Relaxed structures: LaRu2P2

The amount of Ag in LaRu2P2 was varied, by putting it in place of one Ru atom in cells of 25 and 10 atoms. In each cell the atoms and the lattice relaxed.

LaRu2P2 (I4/mmm), relaxed in PBE (Quantum ESPRESSO):
{"group": "I4/mmm", "cell": {"a": 4.043, "c": 10.909}, "sites": [["La", "2a", 0, 0, 0], ["P", "4e", 0, 0, 0.3568], ["Ru", "4d", 0, 0.5, 0.25]]}

Ag substituting for Ru in LaRu2P2 (I4/mmm), 10% Ag, relaxed in r2SCAN (VASP):
{"group": "I-4", "cell": {"a": 8.938, "c": 11.297}, "sites": [["Ag", "2c", 0, 0.5, 0.25], ["La", "2a", 0, 0, 0], ["La", "8g", 0.1024, 0.2982, 0.5035], ["P", "4e", 0, 0, 0.3563], ["P", "8g", 0.1021, 0.2999, 0.8519], ["P", "8g", 0.1064, 0.281, 0.1363], ["Ru", "2d", 0, 0.5, 0.75], ["Ru", "8g", 0.0956, 0.8014, 0.7464], ["Ru", "8g", 0.0993, 0.7937, 0.2526]]}

Ag substituting for Ru in LaRu2P2 (I4/mmm), 10% Ag, relaxed in PBEsol (GPAW):
{"group": "I-4", "cell": {"a": 8.912, "c": 10.963}, "sites": [["Ag", "2c", 0, 0.5, 0.25], ["La", "2a", 0, 0, 0], ["La", "8g", 0.1008, 0.2985, 0.5029], ["P", "4e", 0, 0, 0.3596], ["P", "8g", 0.1015, 0.2997, 0.8562], ["P", "8g", 0.1065, 0.283, 0.1318], ["Ru", "2d", 0, 0.5, 0.75], ["Ru", "8g", 0.0964, 0.8012, 0.7468], ["Ru", "8g", 0.099, 0.7939, 0.2519]]}

Ag substituting for Ru in LaRu2P2 (I4/mmm), 10% Ag, relaxed in PBE (CP2K):
{"group": "I-4", "cell": {"a": 8.998, "c": 11.278}, "sites": [["Ag", "2c", 0, 0.5, 0.25], ["La", "2a", 0, 0, 0], ["La", "8g", 0.1016, 0.2982, 0.5034], ["P", "4e", 0, 0, 0.3577], ["P", "8g", 0.102, 0.3, 0.854], ["P", "8g", 0.1065, 0.2812, 0.1341], ["Ru", "2d", 0, 0.5, 0.75], ["Ru", "8g", 0.0957, 0.8012, 0.7467], ["Ru", "8g", 0.0994, 0.7939, 0.2525]]}

Ag substituting for Ru in LaRu2P2 (I4/mmm), 25% Ag, relaxed in r2SCAN (VASP):
10
Lattice="-4.0156 4.0156 0 -4.0078 -4.0078 0 2.0039 2.0039 5.715" pbc="T T T"
La -3.998 -0.01 0
La -0.014 0.014 0
P -2.119 -2.002 1.595
P -1.893 2.006 1.595
Ru -2.006 0.002 2.857
Ag -4.014 2.01 2.857
Ru -0.002 2.006 2.857
Ru -2.01 4.014 2.857
P -4.01 -0.111 4.12
P -0.001 0.115 4.12

Ag substituting for Ru in LaRu2P2 (I4/mmm), 25% Ag, relaxed in PBEsol (GPAW):
10
Lattice="-4.0013 4.0013 0 -3.996 -3.996 0 1.998 1.998 5.5098" pbc="T T T"
La -3.993 -0.003 0
La -0.005 0.005 0
P -2.105 -1.996 1.477
P -1.894 1.999 1.477
Ru -1.999 0.001 2.755
Ag -4 2.002 2.755
Ru -0.001 1.999 2.755
Ru -2.002 4 2.755
P -3.997 -0.104 4.032
P -0.002 0.107 4.032

Ag substituting for Ru in LaRu2P2 (I4/mmm), 25% Ag, relaxed in PBE (Quantum ESPRESSO):
10
Lattice="-4.0341 4.0341 0 -4.0298 -4.0298 0 2.0149 2.0149 5.6718" pbc="T T T"
La -4.016 -0.013 0
La -0.016 0.016 0
P -2.132 -2.015 1.552
P -1.899 2.017 1.552
Ru -2.016 0.001 2.836
Ag -4.033 2.018 2.836
Ru -0.001 2.016 2.836
Ru -2.018 4.033 2.836
P -4.032 -0.115 4.12
P 0 0.118 4.12
